Relaxed structures: CdZnO2

Superlattices of CdZnO2 and MgZnO2 were built with (0001) interfaces. Each has n planes of Cd and then n of Mg, and n was varied. Indices refer to the conventional cell of the ordered crystal (P3m1). Each stands free: its atoms and lattice relaxed, so the two kinds of layer share one in-plane lattice. The two pure crystals are given unstrained, in the same structure.

MgCdZn2O4 (P3m1), 1 + 1 superlattice, relaxed in PBEsol (VASP):
{"group": "P3m1", "cell": {"a": 3.316, "c": 10.819}, "sites": [["Cd", "1a", 0, 0, 0.7561], ["Mg", "1a", 0, 0, 0.2481], ["O", "1a", 0, 0, 0.4305], ["O", "1a", 0, 0, 0.9608], ["O", "1c", "2/3", "1/3", 0.1968], ["O", "1c", "2/3", "1/3", 0.6667], ["Zn", "1c", "2/3", "1/3", 0.0151], ["Zn", "1c", "2/3", "1/3", 0.4865]]}

MgCdZn2O4 (P3m1), 2 + 2 superlattice, relaxed in PBEsol (VASP):
{"group": "P3m1", "cell": {"a": 3.316, "c": 21.626}, "sites": [["Cd", "1a", 0, 0, 0.6209], ["Cd", "1a", 0, 0, 0.8853], ["Mg", "1a", 0, 0, 0.1312], ["Mg", "1a", 0, 0, 0.3667], ["O", "1a", 0, 0, 0.2225], ["O", "1a", 0, 0, 0.458], ["O", "1a", 0, 0, 0.7232], ["O", "1a", 0, 0, 0.9878], ["O", "1c", "2/3", "1/3", 0.1058], ["O", "1c", "2/3", "1/3", 0.3412], ["O", "1c", "2/3", "1/3", 0.5761], ["O", "1c", "2/3", "1/3", 0.8405], ["Zn", "1c", "2/3", "1/3", 0.0148], ["Zn", "1c", "2/3", "1/3", 0.2504], ["Zn", "1c", "2/3", "1/3", 0.4859], ["Zn", "1c", "2/3", "1/3", 0.7502]]}

MgCdZn2O4 (P3m1), 3 + 3 superlattice, relaxed in PBEsol (VASP):
{"group": "P3m1", "cell": {"a": 3.316, "c": 32.421}, "sites": [["Cd", "1a", 0, 0, 0.5757], ["Cd", "1a", 0, 0, 0.7523], ["Cd", "1a", 0, 0, 0.9286], ["Mg", "1a", 0, 0, 0.0924], ["Mg", "1a", 0, 0, 0.2491], ["Mg", "1a", 0, 0, 0.4059], ["O", "1a", 0, 0, 0.1535], ["O", "1a", 0, 0, 0.3101], ["O", "1a", 0, 0, 0.467], ["O", "1a", 0, 0, 0.6436], ["O", "1a", 0, 0, 0.8203], ["O", "1a", 0, 0, 0.9971], ["O", "1c", "2/3", "1/3", 0.0757], ["O", "1c", "2/3", "1/3", 0.2325], ["O", "1c", "2/3", "1/3", 0.3892], ["O", "1c", "2/3", "1/3", 0.5456], ["O", "1c", "2/3", "1/3", 0.722], ["O", "1c", "2/3", "1/3", 0.8987], ["Zn", "1c", "2/3", "1/3", 0.0149], ["Zn", "1c", "2/3", "1/3", 0.1718], ["Zn", "1c", "2/3", "1/3", 0.3285], ["Zn", "1c", "2/3", "1/3", 0.4855], ["Zn", "1c", "2/3", "1/3", 0.6621], ["Zn", "1c", "2/3", "1/3", 0.8386]]}
